Relaxed structures: LaRhGe3

Biaxial strain was applied to LaRhGe3 in the (110) plane. Positive strain is tensile. Indices refer to the conventional cell of the ordered crystal (I4mm). The atoms and the rest of the lattice relaxed, so that the only stress is the imposed one.

LaRhGe3 (I4mm), relaxed in optB88-vdW (CP2K):
{"group": "I4mm", "cell": {"a": 4.522, "c": 10.233}, "sites": [["Ge", "2a", 0, 0, 0.5798], ["Ge", "4b", 0, 0.5, 0.2421], ["La", "2a", 0, 0, 0.0033], ["Rh", "2a", 0, 0, 0.3427]]}

LaRhGe3 (I4mm), -3% biaxial strain in the (110) plane, relaxed in r2SCAN (VASP):
{"group": "Fmm2", "cell": {"a": 6.086, "b": 6.456, "c": 9.775}, "sites": [["Ge", "4a", 0, 0, 0.5865], ["Ge", "8b", 0.25, 0.25, 0.2405], ["La", "4a", 0, 0, 0.9994], ["Rh", "4a", 0, 0, 0.3431]]}

LaRhGe3 (I4mm), -3% biaxial strain in the (110) plane, relaxed in PBEsol (GPAW):
{"group": "Fmm2", "cell": {"a": 6.037, "b": 6.409, "c": 9.732}, "sites": [["Ge", "4a", 0, 0, 0.5861], ["Ge", "8b", 0.25, 0.25, 0.2405], ["La", "4a", 0, 0, 0.9994], ["Rh", "4a", 0, 0, 0.3435]]}

LaRhGe3 (I4mm), -3% biaxial strain in the (110) plane, relaxed in optB88-vdW (CP2K):
{"group": "Fmm2", "cell": {"a": 6.203, "b": 6.575, "c": 9.927}, "sites": [["Ge", "4a", 0, 0, 0.5843], ["Ge", "8b", 0.25, 0.25, 0.2417], ["La", "4a", 0, 0, 0.9998], ["Rh", "4a", 0, 0, 0.3425]]}

LaRhGe3 (I4mm), -1.5% biaxial strain in the (110) plane, relaxed in r2SCAN (VASP):
{"group": "Fmm2", "cell": {"a": 6.181, "b": 6.358, "c": 9.927}, "sites": [["Ge", "4a", 0, 0, 0.5842], ["Ge", "8b", 0.25, 0.25, 0.2406], ["La", "4a", 0, 0, 0.0014], ["Rh", "4a", 0, 0, 0.3433]]}

LaRhGe3 (I4mm), -1.5% biaxial strain in the (110) plane, relaxed in PBEsol (GPAW):
{"group": "Fmm2", "cell": {"a": 6.131, "b": 6.309, "c": 9.882}, "sites": [["Ge", "4a", 0, 0, 0.5839], ["Ge", "8b", 0.25, 0.25, 0.2405], ["La", "4a", 0, 0, 0.0013], ["Rh", "4a", 0, 0, 0.3437]]}

LaRhGe3 (I4mm), -1.5% biaxial strain in the (110) plane, relaxed in optB88-vdW (CP2K):
{"group": "Fmm2", "cell": {"a": 6.299, "b": 6.478, "c": 10.081}, "sites": [["Ge", "4a", 0, 0, 0.5819], ["Ge", "8b", 0.25, 0.25, 0.2419], ["La", "4a", 0, 0, 0.0016], ["Rh", "4a", 0, 0, 0.3427]]}

LaRhGe3 (I4mm), +1.5% biaxial strain in the (110) plane, relaxed in r2SCAN (VASP):
{"group": "Fmm2", "cell": {"a": 6.2, "b": 6.369, "c": 10.229}, "sites": [["Ge", "4a", 0, 0, 0.4195], ["Ge", "8b", 0.25, 0.25, 0.2591], ["La", "4a", 0, 0, 0.9953], ["Rh", "4a", 0, 0, 0.6569]]}

LaRhGe3 (I4mm), +1.5% biaxial strain in the (110) plane, relaxed in PBEsol (GPAW):
{"group": "Fmm2", "cell": {"a": 6.149, "b": 6.317, "c": 10.183}, "sites": [["Ge", "4a", 0, 0, 0.4197], ["Ge", "8b", 0.25, 0.25, 0.2594], ["La", "4a", 0, 0, 0.9954], ["Rh", "4a", 0, 0, 0.6562]]}

LaRhGe3 (I4mm), +1.5% biaxial strain in the (110) plane, relaxed in optB88-vdW (CP2K):
{"group": "Fmm2", "cell": {"a": 6.321, "b": 6.491, "c": 10.388}, "sites": [["Ge", "4a", 0, 0, 0.4223], ["Ge", "8b", 0.25, 0.25, 0.2577], ["La", "4a", 0, 0, 0.995], ["Rh", "4a", 0, 0, 0.6574]]}

LaRhGe3 (I4mm), +3% biaxial strain in the (110) plane, relaxed in r2SCAN (VASP):
{"group": "Fmm2", "cell": {"a": 6.134, "b": 6.463, "c": 10.38}, "sites": [["Ge", "4a", 0, 0, 0.4211], ["Ge", "8b", 0.25, 0.25, 0.259], ["La", "4a", 0, 0, 0.9937], ["Rh", "4a", 0, 0, 0.6571]]}

LaRhGe3 (I4mm), +3% biaxial strain in the (110) plane, relaxed in PBEsol (GPAW):
{"group": "Fmm2", "cell": {"a": 6.081, "b": 6.411, "c": 10.334}, "sites": [["Ge", "4a", 0, 0, 0.4211], ["Ge", "8b", 0.25, 0.25, 0.2593], ["La", "4a", 0, 0, 0.9939], ["Rh", "4a", 0, 0, 0.6564]]}

LaRhGe3 (I4mm), +3% biaxial strain in the (110) plane, relaxed in optB88-vdW (CP2K):
{"group": "Fmm2", "cell": {"a": 6.256, "b": 6.586, "c": 10.541}, "sites": [["Ge", "4a", 0, 0, 0.4241], ["Ge", "8b", 0.25, 0.25, 0.2574], ["La", "4a", 0, 0, 0.9934], ["Rh", "4a", 0, 0, 0.6576]]}

LaRhGe3 (I4mm), +3% biaxial strain in the (110) plane, other dimensions held, relaxed in r2SCAN (VASP):
{"group": "Fmm2", "cell": {"a": 6.275, "b": 6.463, "c": 10.38}, "sites": [["Ge", "4a", 0, 0, 0.4217], ["Ge", "8b", 0.25, 0.25, 0.2585], ["La", "4a", 0, 0, 0.9929], ["Rh", "4a", 0, 0, 0.6584]]}

LaRhGe3 (I4mm), +3% biaxial strain in the (110) plane, other dimensions held, relaxed in PBEsol (GPAW):
{"group": "Fmm2", "cell": {"a": 6.224, "b": 6.411, "c": 10.334}, "sites": [["Ge", "4a", 0, 0, 0.4217], ["Ge", "8b", 0.25, 0.25, 0.2587], ["La", "4a", 0, 0, 0.9932], ["Rh", "4a", 0, 0, 0.6576]]}

LaRhGe3 (I4mm), +3% biaxial strain in the (110) plane, other dimensions held, relaxed in optB88-vdW (CP2K):
{"group": "Fmm2", "cell": {"a": 6.395, "b": 6.586, "c": 10.541}, "sites": [["Ge", "4a", 0, 0, 0.4248], ["Ge", "8b", 0.25, 0.25, 0.2568], ["La", "4a", 0, 0, 0.9926], ["Rh", "4a", 0, 0, 0.6589]]}
